Relaxed structures: LuTaSe4

In LuTaSe4, a fraction x of the Ta atoms was replaced by Nb. Every composition used one cell of 12 atoms with 2 of these sites, and the atoms and the lattice relaxed.

Lu2TaNbSe8 (P2), relaxed in PBEsol (our DFT code):
{"group": "P2", "cell": {"a": 6.432, "b": 6.798, "c": 6.675, "beta": 104.67}, "sites": [["Lu", "1a", 0, 0.7526, 0], ["Lu", "1b", 0, 0.2468, 0.5], ["Nb", "1d", 0.5, 0.6761, 0.5], ["Se", "2e", 0.2285, 0.9278, 0.379], ["Se", "2e", 0.2306, 0.072, 0.8772], ["Se", "2e", 0.2533, 0.5689, 0.7378], ["Se", "2e", 0.2545, 0.4302, 0.2373], ["Ta", "1c", 0.5, 0.3268, 0]]}

Lu2TaNbSe8 (P2), relaxed in r2SCAN (our DFT code):
{"group": "P2", "cell": {"a": 6.492, "b": 6.905, "c": 6.735, "beta": 103.65}, "sites": [["Lu", "1a", 0, 0.7546, 0], ["Lu", "1b", 0, 0.245, 0.5], ["Nb", "1d", 0.5, 0.6773, 0.5], ["Se", "2e", 0.2322, 0.9238, 0.372], ["Se", "2e", 0.2347, 0.0763, 0.8703], ["Se", "2e", 0.2558, 0.5675, 0.7404], ["Se", "2e", 0.2572, 0.4312, 0.2394], ["Ta", "1c", 0.5, 0.3255, 0]]}

Lu2TaNbSe8 (P2), relaxed in BEEF-vdW (VASP):
{"group": "P2", "cell": {"a": 6.565, "b": 6.98, "c": 6.803, "beta": 103.9}, "sites": [["Lu", "1a", 0, 0.7525, 0], ["Lu", "1b", 0, 0.2466, 0.5], ["Nb", "1d", 0.5, 0.6774, 0.5], ["Se", "2e", 0.2331, 0.9233, 0.372], ["Se", "2e", 0.2352, 0.0766, 0.8702], ["Se", "2e", 0.257, 0.568, 0.7404], ["Se", "2e", 0.2586, 0.431, 0.2397], ["Ta", "1c", 0.5, 0.3256, 0]]}

LuNbSe4 (P2/c), relaxed in PBEsol (our DFT code):
{"group": "P2/c", "cell": {"a": 6.439, "b": 6.784, "c": 6.677, "beta": 105.09}, "sites": [["Lu", "2e", 0, 0.2485, 0.75], ["Nb", "2f", 0.5, 0.3249, 0.25], ["Se", "4g", 0.2285, 0.0709, 0.1311], ["Se", "4g", 0.2531, 0.4306, 0.4862]]}

LuNbSe4 (P2/c), relaxed in r2SCAN (our DFT code):
{"group": "P2/c", "cell": {"a": 6.512, "b": 6.878, "c": 6.749, "beta": 104.09}, "sites": [["Lu", "2e", 0, 0.2459, 0.75], ["Nb", "2f", 0.5, 0.3238, 0.25], ["Se", "4g", 0.2322, 0.0744, 0.1245], ["Se", "4g", 0.2551, 0.4333, 0.487]]}

LuNbSe4 (P2/c), relaxed in BEEF-vdW (VASP):
{"group": "P2/c", "cell": {"a": 6.586, "b": 6.941, "c": 6.821, "beta": 104.42}, "sites": [["Lu", "2e", 0, 0.2477, 0.75], ["Nb", "2f", 0.5, 0.3239, 0.25], ["Se", "4g", 0.2328, 0.0746, 0.1251], ["Se", "4g", 0.2565, 0.433, 0.4868]]}
